Relaxed structures: Ta2Au3

A uniaxial stress strained Ta2Au3 along [100]. Positive strain is tensile. Indices refer to the conventional cell of the ordered crystal (I4/mmm). On the cubic axes of the simpler crystal in which Ta and Au aren't told apart, [100] is of the type <110>. The atoms and the rest of the lattice relaxed, so that the only stress is the imposed one.

Ta2Au3 (I4/mmm), -1% uniaxial strain along [100], relaxed in r2SCAN (VASP):
{"group": "Immm", "cell": {"a": 2.881, "b": 2.915, "c": 20.655}, "sites": [["Au", "2a", 0, 0, 0], ["Au", "4i", 0, 0, 0.1969], ["Ta", "4i", 0, 0, 0.4]]}

Ta2Au3 (I4/mmm), -1% uniaxial strain along [100], relaxed in PBEsol (VASP):
{"group": "Immm", "cell": {"a": 2.862, "b": 2.897, "c": 20.431}, "sites": [["Au", "2a", 0, 0, 0], ["Au", "4i", 0, 0, 0.1972], ["Ta", "4i", 0, 0, 0.3998]]}

Ta2Au3 (I4/mmm), +1% uniaxial strain along [100], relaxed in r2SCAN (VASP):
{"group": "Immm", "cell": {"a": 2.906, "b": 2.939, "c": 20.462}, "sites": [["Au", "2b", 0, 0.5, 0.5], ["Au", "4j", 0, 0.5, 0.3031], ["Ta", "4j", 0, 0.5, 0.1]]}

Ta2Au3 (I4/mmm), +1% uniaxial strain along [100], relaxed in PBEsol (VASP):
{"group": "Immm", "cell": {"a": 2.885, "b": 2.92, "c": 20.243}, "sites": [["Au", "2a", 0, 0, 0], ["Au", "4i", 0, 0, 0.1973], ["Ta", "4i", 0, 0, 0.3997]]}

Ta2Au3 (I4/mmm), +2% uniaxial strain along [100], relaxed in r2SCAN (VASP):
{"group": "Immm", "cell": {"a": 2.902, "b": 2.969, "c": 20.364}, "sites": [["Au", "2b", 0, 0.5, 0.5], ["Au", "4j", 0, 0.5, 0.3031], ["Ta", "4j", 0, 0.5, 0.1001]]}

Ta2Au3 (I4/mmm), +2% uniaxial strain along [100], relaxed in PBEsol (VASP):
{"group": "Immm", "cell": {"a": 2.879, "b": 2.949, "c": 20.149}, "sites": [["Au", "2b", 0, 0.5, 0.5], ["Au", "4j", 0, 0.5, 0.3027], ["Ta", "4j", 0, 0.5, 0.1004]]}

Ta2Au3 (I4/mmm), +2% uniaxial strain along [100], other dimensions held, relaxed in r2SCAN (VASP):
{"group": "Immm", "cell": {"a": 2.91, "b": 2.969, "c": 20.555}, "sites": [["Au", "2b", 0, 0.5, 0.5], ["Au", "4j", 0, 0.5, 0.3035], ["Ta", "4j", 0, 0.5, 0.0999]]}

Ta2Au3 (I4/mmm), +2% uniaxial strain along [100], other dimensions held, relaxed in PBEsol (VASP):
{"group": "Immm", "cell": {"a": 2.891, "b": 2.949, "c": 20.332}, "sites": [["Au", "2b", 0, 0.5, 0.5], ["Au", "4j", 0, 0.5, 0.303], ["Ta", "4j", 0, 0.5, 0.1002]]}
